Relaxed structures: K3LuV2O8

In K3LuV2O8, every V atom was replaced by Nb, Ta or Bi. Each began in the structure of K3LuV2O8, and the atoms and the lattice relaxed within its symmetry.

K3LuV2O8 (P-3m1), relaxed in r2SCAN:
{"group": "P-3m1", "cell": {"a": 5.865, "c": 7.487}, "sites": [["K", "1a", 0, 0, 0], ["K", "2d", "1/3", "2/3", 0.3178], ["Lu", "1b", 0, 0, 0.5], ["O", "2d", "1/3", "2/3", 0.977], ["O", "6i", 0.1736, 0.3471, 0.6753], ["V", "2d", "1/3", "2/3", 0.7573]]}

K3LuV2O8 (P-3m1), relaxed in r2SCAN+D3(BJ)-ATM:
{"group": "P-3m1", "cell": {"a": 5.844, "c": 7.441}, "sites": [["K", "1a", 0, 0, 0], ["K", "2d", "1/3", "2/3", 0.3211], ["Lu", "1b", 0, 0, 0.5], ["O", "2d", "1/3", "2/3", 0.9807], ["O", "6i", 0.1733, 0.3466, 0.6767], ["V", "2d", "1/3", "2/3", 0.7598]]}

K3LuNb2O8 (P-3m1), relaxed in PBEsol:
{"group": "P-3m1", "cell": {"a": 6.034, "c": 7.55}, "sites": [["K", "1a", 0, 0, 0], ["K", "2d", "1/3", "2/3", 0.3339], ["Lu", "1b", 0, 0, 0.5], ["Nb", "2d", "1/3", "2/3", 0.7694], ["O", "2d", "1/3", "2/3", 0.0066], ["O", "6i", 0.1678, 0.3356, 0.6761]]}

K3LuNb2O8 (P-3m1), relaxed in r2SCAN+D3(BJ)-ATM:
{"group": "P-3m1", "cell": {"a": 6.019, "c": 7.531}, "sites": [["K", "1a", 0, 0, 0], ["K", "2d", "1/3", "2/3", 0.3393], ["Lu", "1b", 0, 0, 0.5], ["Nb", "2d", "1/3", "2/3", 0.7732], ["O", "2d", "1/3", "2/3", 0.011], ["O", "6i", 0.1679, 0.3359, 0.6777]]}

K3LuTa2O8 (P-3m1), relaxed in PBEsol:
{"group": "P-3m1", "cell": {"a": 6.039, "c": 7.563}, "sites": [["K", "1a", 0, 0, 0], ["K", "2d", "1/3", "2/3", 0.3319], ["Lu", "1b", 0, 0, 0.5], ["O", "2d", "1/3", "2/3", 0.0071], ["O", "6i", 0.1677, 0.3354, 0.6758], ["Ta", "2d", "1/3", "2/3", 0.7685]]}

K3LuTa2O8 (P-3m1), relaxed in r2SCAN+D3(BJ)-ATM:
{"group": "P-3m1", "cell": {"a": 6.019, "c": 7.541}, "sites": [["K", "1a", 0, 0, 0], ["K", "2d", "1/3", "2/3", 0.3374], ["Lu", "1b", 0, 0, 0.5], ["O", "2d", "1/3", "2/3", 0.0112], ["O", "6i", 0.168, 0.336, 0.6774], ["Ta", "2d", "1/3", "2/3", 0.7722]]}

K3LuBi2O8 (P-3m1), unstable to distortion according to a learned potential, relaxed in PBEsol:
{"group": "P-3m1", "cell": {"a": 6.087, "c": 7.722}, "sites": [["Bi", "2d", "1/3", "2/3", 0.7877], ["K", "1a", 0, 0, 0], ["K", "2d", "1/3", "2/3", 0.3561], ["Lu", "1b", 0, 0, 0.5], ["O", "2d", "1/3", "2/3", 0.041], ["O", "6i", 0.1626, 0.3251, 0.6728]]}

K3LuBi2O8 (P-3m1), unstable to distortion according to a learned potential, relaxed in r2SCAN+D3(BJ)-ATM:
{"group": "P-3m1", "cell": {"a": 6.063, "c": 7.712}, "sites": [["Bi", "2d", "1/3", "2/3", 0.7901], ["K", "1a", 0, 0, 0], ["K", "2d", "1/3", "2/3", 0.3597], ["Lu", "1b", 0, 0, 0.5], ["O", "2d", "1/3", "2/3", 0.0431], ["O", "6i", 0.1634, 0.3268, 0.6739]]}

K3LuTa2O8 (P-3m1), held on the lattice of K3LuV2O8, relaxed in r2SCAN:
{"group": "P-3m1", "cell": {"a": 5.865, "c": 7.487}, "sites": [["K", "1a", 0, 0, 0], ["K", "2d", "1/3", "2/3", 0.3496], ["Lu", "1b", 0, 0, 0.5], ["O", "2d", "1/3", "2/3", 0.0252], ["O", "6i", 0.1665, 0.333, 0.683], ["Ta", "2d", "1/3", "2/3", 0.7839]]}

K3LuTa2O8 (P-3m1), held on the lattice of K3LuV2O8, relaxed in PBEsol:
{"group": "P-3m1", "cell": {"a": 5.853, "c": 7.473}, "sites": [["K", "1a", 0, 0, 0], ["K", "2d", "1/3", "2/3", 0.3487], ["Lu", "1b", 0, 0, 0.5], ["O", "2d", "1/3", "2/3", 0.0258], ["O", "6i", 0.1659, 0.3319, 0.6831], ["Ta", "2d", "1/3", "2/3", 0.7838]]}

K3LuTa2O8 (P-3m1), held on the lattice of K3LuV2O8, relaxed in r2SCAN+D3(BJ)-ATM:
{"group": "P-3m1", "cell": {"a": 5.844, "c": 7.441}, "sites": [["K", "1a", 0, 0, 0], ["K", "2d", "1/3", "2/3", 0.3531], ["Lu", "1b", 0, 0, 0.5], ["O", "2d", "1/3", "2/3", 0.029], ["O", "6i", 0.1663, 0.3326, 0.6843], ["Ta", "2d", "1/3", "2/3", 0.7864]]}
